Relaxed structures: Hf2S3Se

A uniaxial stress strained a sheet of Hf2S3Se in its plane, at right angles to a shortest lattice vector. Positive strain is tensile. The atoms and the rest of the lattice relaxed, so that the only stress is the imposed one.

A sheet of Hf2S3Se, relaxed in PBE (VASP):
6
Lattice="6.3583 0 0 0 3.6744 0 0 0 16.07" pbc="T T F"
Se 2.117 0 6.499
S 5.302 1.837 6.704
Hf 6.345 0 8.132
Hf 3.193 1.837 8.141
S 4.229 0 9.559
S 1.068 1.837 9.55

A sheet of Hf2S3Se, relaxed in RPBE (GPAW):
6
Lattice="6.4345 0 0 0 3.718 0 0 0 16.07" pbc="T T F"
Se 2.142 0 6.495
S 5.365 1.859 6.699
Hf 6.422 0 8.133
Hf 3.23 1.859 8.141
S 4.28 0 9.565
S 1.081 1.859 9.555

A sheet of Hf2S3Se, +0.75% uniaxial strain in its plane, at right angles to a shortest lattice vector, relaxed in PBE (VASP):
6
Lattice="6.406 0 0 0 3.6694 0 0 0 16.07" pbc="T T F"
Se 2.129 0 6.504
S 5.338 1.835 6.709
Hf 6.392 0 8.133
Hf 3.217 1.835 8.142
S 1.08 1.835 9.544
S 4.265 0 9.555

A sheet of Hf2S3Se, +0.75% uniaxial strain in its plane, at right angles to a shortest lattice vector, relaxed in RPBE (GPAW):
6
Lattice="6.4827 0 0 0 3.713 0 0 0 16.07" pbc="T T F"
Se 2.155 0 6.5
S 5.402 1.857 6.704
Hf 6.469 0 8.133
Hf 3.254 1.857 8.141
S 1.093 1.857 9.549
S 4.316 0 9.56

A sheet of Hf2S3Se, +1.5% uniaxial strain in its plane, at right angles to a shortest lattice vector, relaxed in PBE (VASP):
6
Lattice="6.4537 0 0 0 3.6648 0 0 0 16.07" pbc="T T F"
Se 2.141 0 6.51
S 5.374 1.832 6.714
Hf 6.439 0 8.133
Hf 3.241 1.832 8.142
S 1.092 1.832 9.538
S 4.3 0 9.55

A sheet of Hf2S3Se, +1.5% uniaxial strain in its plane, at right angles to a shortest lattice vector, relaxed in RPBE (GPAW):
6
Lattice="6.5309 0 0 0 3.7084 0 0 0 16.07" pbc="T T F"
Se 2.168 0 6.506
S 5.439 1.854 6.709
Hf 6.517 0 8.133
Hf 3.279 1.854 8.141
S 1.105 1.854 9.543
S 4.352 0 9.555

A sheet of Hf2S3Se, +3% uniaxial strain in its plane, at right angles to a shortest lattice vector, relaxed in PBE (VASP):
6
Lattice="6.549 0 0 0 3.6565 0 0 0 16.07" pbc="T T F"
Se 2.168 0 6.521
S 5.447 1.828 6.724
Hf 6.532 0 8.133
Hf 3.288 1.828 8.142
S 4.371 0 9.541
S 1.115 1.828 9.526

A sheet of Hf2S3Se, +3% uniaxial strain in its plane, at right angles to a shortest lattice vector, relaxed in RPBE (GPAW):
6
Lattice="6.6274 0 0 0 3.7 0 0 0 16.07" pbc="T T F"
Se 2.195 0 6.516
S 5.513 1.85 6.72
Hf 6.611 0 8.133
Hf 3.327 1.85 8.141
S 4.422 0 9.546
S 1.128 1.85 9.531

A sheet of Hf2S3Se, +3% uniaxial strain in its plane, at right angles to a shortest lattice vector, relaxed in r2SCAN (VASP):
6
Lattice="6.5432 0 0 0 3.6523 0 0 0 16.07" pbc="T T F"
Se 2.166 0 6.543
S 5.442 1.826 6.738
Hf 6.527 0 8.132
Hf 3.286 1.826 8.139
S 4.367 0 9.525
S 1.113 1.826 9.51

A sheet of Hf2S3Se, +3% uniaxial strain in its plane, at right angles to a shortest lattice vector, other dimensions held, relaxed in PBE (VASP):
6
Lattice="6.549 0 0 0 3.6743 0 0 0 16.07" pbc="T T F"
Se 2.169 0 6.524
S 5.449 1.837 6.728
Hf 6.532 0 8.134
Hf 3.289 1.837 8.142
S 4.368 0 9.537
S 1.113 1.837 9.522

A sheet of Hf2S3Se, +3% uniaxial strain in its plane, at right angles to a shortest lattice vector, other dimensions held, relaxed in RPBE (GPAW):
6
Lattice="6.6274 0 0 0 3.7181 0 0 0 16.07" pbc="T T F"
Se 2.196 0 6.52
S 5.515 1.859 6.724
Hf 6.611 0 8.134
Hf 3.327 1.859 8.141
S 4.42 0 9.541
S 1.126 1.859 9.526
